Relaxed structures: LaThN2I

Hydrostatic pressure was applied to LaThN2I. The atoms and the lattice relaxed at each pressure.

LaThN2I (P21/m), relaxed in PBEsol:
{"group": "P2_1/m", "cell": {"a": 7.393, "b": 4.241, "c": 8.266, "beta": 105.81}, "sites": [["I", "2e", 0.4543, 0.25, 0.7479], ["La", "2e", 0.1541, 0.75, 0.4176], ["N", "2e", 0.0041, 0.25, 0.3677], ["N", "2e", 0.0133, 0.25, 0.8866], ["Th", "2e", 0.1439, 0.75, 0.9062]]}

LaThN2I (P21/m), relaxed in r2SCAN:
{"group": "P2_1/m", "cell": {"a": 7.557, "b": 4.3, "c": 8.348, "beta": 105.76}, "sites": [["I", "2e", 0.4586, 0.25, 0.7465], ["La", "2e", 0.1503, 0.75, 0.4169], ["N", "2e", 0.0041, 0.25, 0.3667], ["N", "2e", 0.0156, 0.25, 0.8884], ["Th", "2e", 0.1404, 0.75, 0.9061]]}

LaThN2I (P21/m), relaxed in r2SCAN+SOC:
{"group": "P2_1/m", "cell": {"a": 7.553, "b": 4.299, "c": 8.349, "beta": 105.85}, "sites": [["I", "2e", 0.459, 0.25, 0.7471], ["La", "2e", 0.1503, 0.75, 0.4172], ["N", "2e", 0.004, 0.25, 0.3667], ["N", "2e", 0.0159, 0.25, 0.8885], ["Th", "2e", 0.1401, 0.75, 0.9063]]}

LaThN2I (P21/m), relaxed in HISS+SOC:
{"group": "P2_1/m", "cell": {"a": 7.537, "b": 4.291, "c": 8.321, "beta": 105.77}, "sites": [["I", "2e", 0.4602, 0.25, 0.7483], ["La", "2e", 0.1484, 0.75, 0.416], ["N", "2e", 0.0036, 0.25, 0.3663], ["N", "2e", 0.0159, 0.25, 0.8887], ["Th", "2e", 0.1386, 0.75, 0.9059]]}

LaThN2I (P21/m), at 1 GPa, relaxed in HSE06:
{"group": "P2_1/m", "cell": {"a": 7.462, "b": 4.273, "c": 8.297, "beta": 105.81}, "sites": [["I", "2e", 0.4584, 0.25, 0.7475], ["La", "2e", 0.1508, 0.75, 0.4166], ["N", "2e", 0.0041, 0.25, 0.3668], ["N", "2e", 0.0153, 0.25, 0.888], ["Th", "2e", 0.141, 0.75, 0.906]]}

LaThN2I (P21/m), at 1 GPa, relaxed in PBEsol:
{"group": "P2_1/m", "cell": {"a": 7.303, "b": 4.222, "c": 8.245, "beta": 106.03}, "sites": [["I", "2e", 0.4534, 0.25, 0.7471], ["La", "2e", 0.1566, 0.75, 0.4185], ["N", "2e", 0.0044, 0.25, 0.368], ["N", "2e", 0.0128, 0.25, 0.8863], ["Th", "2e", 0.1459, 0.75, 0.9066]]}

LaThN2I (P21/m), at 1 GPa, relaxed in r2SCAN:
{"group": "P2_1/m", "cell": {"a": 7.465, "b": 4.28, "c": 8.322, "beta": 105.95}, "sites": [["I", "2e", 0.4576, 0.25, 0.746], ["La", "2e", 0.1527, 0.75, 0.4177], ["N", "2e", 0.0044, 0.25, 0.367], ["N", "2e", 0.0154, 0.25, 0.8881], ["Th", "2e", 0.1424, 0.75, 0.9065]]}

LaThN2I (P21/m), at 1 GPa, relaxed in r2SCAN+SOC:
{"group": "P2_1/m", "cell": {"a": 7.46, "b": 4.279, "c": 8.323, "beta": 106.04}, "sites": [["I", "2e", 0.458, 0.25, 0.7466], ["La", "2e", 0.1528, 0.75, 0.418], ["N", "2e", 0.0044, 0.25, 0.367], ["N", "2e", 0.0156, 0.25, 0.8882], ["Th", "2e", 0.1421, 0.75, 0.9067]]}

LaThN2I (P21/m), at 1 GPa, relaxed in HISS+SOC:
{"group": "P2_1/m", "cell": {"a": 7.447, "b": 4.272, "c": 8.295, "beta": 105.99}, "sites": [["I", "2e", 0.459, 0.25, 0.7475], ["La", "2e", 0.1508, 0.75, 0.417], ["N", "2e", 0.0041, 0.25, 0.3667], ["N", "2e", 0.0157, 0.25, 0.8884], ["Th", "2e", 0.1406, 0.75, 0.9063]]}

LaThN2I (P21/m), at 2 GPa, relaxed in HSE06:
{"group": "P2_1/m", "cell": {"a": 7.375, "b": 4.254, "c": 8.273, "beta": 106.0}, "sites": [["I", "2e", 0.4572, 0.25, 0.7469], ["La", "2e", 0.1532, 0.75, 0.4175], ["N", "2e", 0.0045, 0.25, 0.3672], ["N", "2e", 0.0149, 0.25, 0.8876], ["Th", "2e", 0.1428, 0.75, 0.9063]]}

LaThN2I (P21/m), at 2 GPa, relaxed in PBEsol:
{"group": "P2_1/m", "cell": {"a": 7.222, "b": 4.205, "c": 8.227, "beta": 106.25}, "sites": [["I", "2e", 0.4526, 0.25, 0.7464], ["La", "2e", 0.1589, 0.75, 0.4193], ["N", "2e", 0.0046, 0.25, 0.3682], ["N", "2e", 0.0122, 0.25, 0.8859], ["Th", "2e", 0.1476, 0.75, 0.907]]}

LaThN2I (P21/m), at 2 GPa, relaxed in r2SCAN:
{"group": "P2_1/m", "cell": {"a": 7.381, "b": 4.262, "c": 8.299, "beta": 106.12}, "sites": [["I", "2e", 0.4567, 0.25, 0.7456], ["La", "2e", 0.1549, 0.75, 0.4184], ["N", "2e", 0.0048, 0.25, 0.3672], ["N", "2e", 0.015, 0.25, 0.8878], ["Th", "2e", 0.1442, 0.75, 0.9068]]}

LaThN2I (P21/m), at 2 GPa, relaxed in r2SCAN+SOC:
{"group": "P2_1/m", "cell": {"a": 7.377, "b": 4.261, "c": 8.3, "beta": 106.2}, "sites": [["I", "2e", 0.457, 0.25, 0.7461], ["La", "2e", 0.155, 0.75, 0.4187], ["N", "2e", 0.0047, 0.25, 0.3673], ["N", "2e", 0.0152, 0.25, 0.8879], ["Th", "2e", 0.1439, 0.75, 0.907]]}

LaThN2I (P21/m), at 2 GPa, relaxed in HISS+SOC:
{"group": "P2_1/m", "cell": {"a": 7.365, "b": 4.255, "c": 8.272, "beta": 106.16}, "sites": [["I", "2e", 0.4579, 0.25, 0.7468], ["La", "2e", 0.1531, 0.75, 0.4177], ["N", "2e", 0.0045, 0.25, 0.367], ["N", "2e", 0.0154, 0.25, 0.8881], ["Th", "2e", 0.1423, 0.75, 0.9066]]}

LaThN2I (P21/m), at 3 GPa, relaxed in HSE06:
{"group": "P2_1/m", "cell": {"a": 7.296, "b": 4.237, "c": 8.253, "beta": 106.17}, "sites": [["I", "2e", 0.4562, 0.25, 0.7464], ["La", "2e", 0.1554, 0.75, 0.4182], ["N", "2e", 0.0048, 0.25, 0.3674], ["N", "2e", 0.0144, 0.25, 0.8873], ["Th", "2e", 0.1445, 0.75, 0.9066]]}

LaThN2I (P21/m), at 3 GPa, relaxed in PBEsol:
{"group": "P2_1/m", "cell": {"a": 7.147, "b": 4.187, "c": 8.212, "beta": 106.43}, "sites": [["I", "2e", 0.4518, 0.25, 0.746], ["La", "2e", 0.1611, 0.75, 0.4201], ["N", "2e", 0.0048, 0.25, 0.3685], ["N", "2e", 0.0115, 0.25, 0.8856], ["Th", "2e", 0.1491, 0.75, 0.9073]]}

LaThN2I (P21/m), at 3 GPa, relaxed in r2SCAN:
{"group": "P2_1/m", "cell": {"a": 7.306, "b": 4.245, "c": 8.279, "beta": 106.27}, "sites": [["I", "2e", 0.4558, 0.25, 0.7452], ["La", "2e", 0.157, 0.75, 0.4191], ["N", "2e", 0.0051, 0.25, 0.3675], ["N", "2e", 0.0145, 0.25, 0.8875], ["Th", "2e", 0.1458, 0.75, 0.9071]]}

LaThN2I (P21/m), at 3 GPa, relaxed in r2SCAN+SOC:
{"group": "P2_1/m", "cell": {"a": 7.301, "b": 4.243, "c": 8.281, "beta": 106.35}, "sites": [["I", "2e", 0.4561, 0.25, 0.7457], ["La", "2e", 0.1571, 0.75, 0.4193], ["N", "2e", 0.005, 0.25, 0.3675], ["N", "2e", 0.0147, 0.25, 0.8876], ["Th", "2e", 0.1455, 0.75, 0.9073]]}

LaThN2I (P21/m), at 3 GPa, relaxed in HISS+SOC:
{"group": "P2_1/m", "cell": {"a": 7.29, "b": 4.238, "c": 8.252, "beta": 106.31}, "sites": [["I", "2e", 0.4569, 0.25, 0.7463], ["La", "2e", 0.1551, 0.75, 0.4184], ["N", "2e", 0.0048, 0.25, 0.3672], ["N", "2e", 0.015, 0.25, 0.8878], ["Th", "2e", 0.1439, 0.75, 0.9069]]}
